Relaxed structures: C11H24Cl6Ga2Te2

In C11H24Cl6Ga2Te2, every Ga atom was replaced by Al, In or Tl. Each began in the structure of C11H24Cl6Ga2Te2, and the atoms and the lattice relaxed within its symmetry.

C11H24Cl6Tl2Te2 (P-1), relaxed in rVV10:
{"group": "P-1", "cell": {"a": 6.465, "b": 13.011, "c": 14.494, "alpha": 84.73, "beta": 88.21, "gamma": 86.04}, "sites": [["C", "2i", 0.0351, 0.9129, 0.1905], ["C", "2i", 0.0478, 0.502, 0.6106], ["C", "2i", 0.1148, 0.5057, 0.7102], ["C", "2i", 0.1219, 0.2591, 0.3143], ["C", "2i", 0.1269, 0.3993, 0.7643], ["C", "2i", 0.2224, 0.07, 0.3358], ["C", "2i", 0.2485, 0.1697, 0.2734], ["C", "2i", 0.2677, 0.8919, 0.1757], ["C", "2i", 0.3142, 0.5601, 0.7167], ["C", "2i", 0.3337, 0.7767, 0.1776], ["C", "2i", 0.3497, 0.9528, 0.0886], ["Cl", "2i", 0.1068, 0.212, 0.5706], ["Cl", "2i", 0.2309, 0.2289, 0.9805], ["Cl", "2i", 0.2634, 0.5572, 0.0305], ["Cl", "2i", 0.2659, 0.8199, 0.8554], ["Cl", "2i", 0.3039, 0.8881, 0.5878], ["Cl", "2i", 0.4399, 0.6252, 0.4572], ["H", "2i", 0.0114, 0.0042, 0.8111], ["H", "2i", 0.0198, 0.6383, 0.2355], ["H", "2i", 0.0234, 0.127, 0.7448], ["H", "2i", 0.0395, 0.5785, 0.5716], ["H", "2i", 0.0417, 0.1172, 0.8674], ["H", "2i", 0.0441, 0.7535, 0.68], ["H", "2i", 0.0675, 0.0414, 0.3335], ["H", "2i", 0.1015, 0.5328, 0.3933], ["H", "2i", 0.1657, 0.4529, 0.5756], ["H", "2i", 0.173, 0.4018, 0.8362], ["H", "2i", 0.1782, 0.2742, 0.3821], ["H", "2i", 0.1967, 0.1599, 0.2033], ["H", "2i", 0.2447, 0.3502, 0.7291], ["H", "2i", 0.2615, 0.0773, 0.4079], ["H", "2i", 0.2676, 0.7454, 0.1177], ["H", "2i", 0.2777, 0.7324, 0.2406], ["H", "2i", 0.282, 0.9235, 0.028], ["H", "2i", 0.3058, 0.036, 0.0869], ["H", "2i", 0.3066, 0.6396, 0.6836], ["H", "2i", 0.3603, 0.5605, 0.789], ["H", "2i", 0.4128, 0.1865, 0.2668], ["H", "2i", 0.4371, 0.5159, 0.6797], ["H", "2i", 0.4811, 0.0582, 0.9197], ["H", "2i", 0.4973, 0.238, 0.8289], ["Te", "2i", 0.1543, 0.4024, 0.2248], ["Te", "2i", 0.4445, 0.9473, 0.2936], ["Tl", "2i", 0.0408, 0.6783, 0.9257], ["Tl", "2i", 0.2816, 0.8061, 0.4369]]}

C11H24Cl6Tl2Te2 (P-1), relaxed in r2SCAN+D3(BJ):
{"group": "P-1", "cell": {"a": 6.528, "b": 13.095, "c": 14.403, "alpha": 84.51, "beta": 88.17, "gamma": 85.35}, "sites": [["C", "2i", 0.0389, 0.5091, 0.6103], ["C", "2i", 0.0408, 0.9187, 0.1884], ["C", "2i", 0.1044, 0.5149, 0.7098], ["C", "2i", 0.1212, 0.4102, 0.7653], ["C", "2i", 0.127, 0.2531, 0.3124], ["C", "2i", 0.227, 0.0666, 0.3348], ["C", "2i", 0.2561, 0.1649, 0.2724], ["C", "2i", 0.2696, 0.8933, 0.1757], ["C", "2i", 0.3001, 0.5686, 0.7142], ["C", "2i", 0.3265, 0.7783, 0.1773], ["C", "2i", 0.3565, 0.9517, 0.0889], ["Cl", "2i", 0.0888, 0.2163, 0.5731], ["Cl", "2i", 0.2217, 0.2314, 0.9784], ["Cl", "2i", 0.2535, 0.555, 0.0253], ["Cl", "2i", 0.2556, 0.811, 0.856], ["Cl", "2i", 0.3068, 0.8872, 0.5831], ["Cl", "2i", 0.4465, 0.6298, 0.4558], ["H", "2i", 0.0006, 0.9988, 0.8137], ["H", "2i", 0.0207, 0.1196, 0.7473], ["H", "2i", 0.0215, 0.6276, 0.233], ["H", "2i", 0.0249, 0.5844, 0.5706], ["H", "2i", 0.0339, 0.1093, 0.8701], ["H", "2i", 0.0359, 0.7597, 0.6842], ["H", "2i", 0.0729, 0.0411, 0.3323], ["H", "2i", 0.1046, 0.5275, 0.3928], ["H", "2i", 0.1588, 0.4619, 0.576], ["H", "2i", 0.1682, 0.4142, 0.8367], ["H", "2i", 0.1775, 0.2663, 0.3813], ["H", "2i", 0.2098, 0.1561, 0.2016], ["H", "2i", 0.2383, 0.3619, 0.7302], ["H", "2i", 0.2607, 0.7506, 0.1164], ["H", "2i", 0.2644, 0.0734, 0.407], ["H", "2i", 0.265, 0.7357, 0.2394], ["H", "2i", 0.2885, 0.9246, 0.0281], ["H", "2i", 0.2903, 0.6467, 0.6801], ["H", "2i", 0.3189, 0.0345, 0.087], ["H", "2i", 0.3479, 0.5699, 0.7859], ["H", "2i", 0.4178, 0.1807, 0.2685], ["H", "2i", 0.42, 0.5242, 0.677], ["H", "2i", 0.4774, 0.0633, 0.9184], ["H", "2i", 0.4921, 0.7598, 0.1723], ["Te", "2i", 0.1591, 0.3949, 0.2263], ["Te", "2i", 0.4398, 0.9434, 0.2938], ["Tl", "2i", 0.0326, 0.6758, 0.925], ["Tl", "2i", 0.2842, 0.8054, 0.4355]]}

C11H24Cl6Tl2Te2 (P-1), relaxed in r2SCAN+D3(BJ)-ATM:
{"group": "P-1", "cell": {"a": 6.559, "b": 13.124, "c": 14.419, "alpha": 84.57, "beta": 88.0, "gamma": 85.39}, "sites": [["C", "2i", 0.0404, 0.5089, 0.611], ["C", "2i", 0.0409, 0.9198, 0.1888], ["C", "2i", 0.1057, 0.5154, 0.7101], ["C", "2i", 0.123, 0.4112, 0.766], ["C", "2i", 0.1262, 0.2533, 0.3118], ["C", "2i", 0.2268, 0.0674, 0.335], ["C", "2i", 0.2559, 0.1653, 0.2723], ["C", "2i", 0.2686, 0.8942, 0.1761], ["C", "2i", 0.3002, 0.5695, 0.714], ["C", "2i", 0.324, 0.7793, 0.1776], ["C", "2i", 0.3561, 0.9521, 0.0894], ["Cl", "2i", 0.0893, 0.2158, 0.5726], ["Cl", "2i", 0.2216, 0.2315, 0.9781], ["Cl", "2i", 0.253, 0.5554, 0.0248], ["Cl", "2i", 0.2555, 0.8113, 0.8565], ["Cl", "2i", 0.3076, 0.8865, 0.5832], ["Cl", "2i", 0.4441, 0.6307, 0.4539], ["H", "2i", 0.0005, 0.0021, 0.1867], ["H", "2i", 0.0191, 0.6266, 0.2316], ["H", "2i", 0.0209, 0.1181, 0.7469], ["H", "2i", 0.0268, 0.5838, 0.5709], ["H", "2i", 0.0335, 0.1084, 0.8695], ["H", "2i", 0.0358, 0.76, 0.6847], ["H", "2i", 0.0732, 0.0421, 0.3331], ["H", "2i", 0.1028, 0.5275, 0.3917], ["H", "2i", 0.1595, 0.4615, 0.5768], ["H", "2i", 0.1704, 0.4157, 0.8371], ["H", "2i", 0.1757, 0.2672, 0.3806], ["H", "2i", 0.211, 0.1559, 0.2015], ["H", "2i", 0.2394, 0.3629, 0.7309], ["H", "2i", 0.2592, 0.752, 0.1165], ["H", "2i", 0.2612, 0.737, 0.2394], ["H", "2i", 0.2643, 0.0747, 0.407], ["H", "2i", 0.2881, 0.9254, 0.0286], ["H", "2i", 0.2903, 0.6471, 0.6794], ["H", "2i", 0.3201, 0.0348, 0.0878], ["H", "2i", 0.3477, 0.5715, 0.7855], ["H", "2i", 0.4168, 0.1813, 0.2686], ["H", "2i", 0.4198, 0.525, 0.6768], ["H", "2i", 0.4788, 0.0634, 0.918], ["H", "2i", 0.4887, 0.7604, 0.173], ["Te", "2i", 0.1572, 0.3947, 0.2255], ["Te", "2i", 0.4377, 0.944, 0.294], ["Tl", "2i", 0.0334, 0.6763, 0.9253], ["Tl", "2i", 0.282, 0.8059, 0.4354]]}
